Crystal record: Ta4Rh5 (I4/mmm)

The starting structure is a calculated one from the Alexandria database (agm003268408).

Method
The geometry is from r2SCAN (our DFT code, 500 eV cutoff) under symmetry constraints. Single-point runs followed with the hybrid HSE06 (our DFT code). Values from PBEsol (our DFT code) and the machine-learned potential PET-OMat-S follow a separate relaxation.

Computing times, on virtual CPUs of a shared AMD EPYC server
Method | k-points | One run
r2SCAN (our DFT code) | 8×8×8 | 75 s on 1 CPU
r2SCAN (VASP) | 8×8×8 | not given
PBEsol (our DFT code) | 8×8×8 | 55 s on 1 CPU
r2SCAN+SOC (our DFT code) | 8×8×8 | 87 s on 2 CPUs
HSE06 (our DFT code) | 8×8×8 | 79 s on 12 CPUs
HISS (our DFT code) | 8×8×8 | 92 s on 12 CPUs
PET-OMat-S | n/a | under 1 s on 1 CPU
One run is the wall time to compute the 9-atom cell from scratch, at fixed geometry with those k-points, plus any analysis of its bands, orbitals and charges, which differs between methods.

HSE06 tends to make a metal's bands too wide and its moments too large, so a GGA is often nearer to measurement. The density of states is a broadened average over interpolated bands, and can be 20% or more from the value at the Fermi level itself.

Structure
Tetragonal, I4/mmm (No. 139), with a = 8.423 Å, c = 3.929 Å
Rh 2a (0, 0, 0), 8h (0.335, 0.335, 0)
Ta 8i (0, 0.313, 0)

Properties
Method | Formation energy (eV/atom) | Volume per atom (Å³) | Density of states at E_F (states/eV per atom) | Highest phonon at Γ (cm⁻¹)
r2SCAN | −0.534 | 15.49 | 0.82 | n/a
HSE06 | n/a | n/a | 0.64 | n/a
PBEsol | −0.502 | 15.26 | 0.83 | 222
PET-OMat-S | −0.503 | 15.79 | n/a | 212

It has no band gap in r2SCAN, and the states at the Fermi level are mainly Ta d and Rh d. It has none in HSE06 or HISS either.

Stability
At 0 K, PBEsol finds it unstable against strain.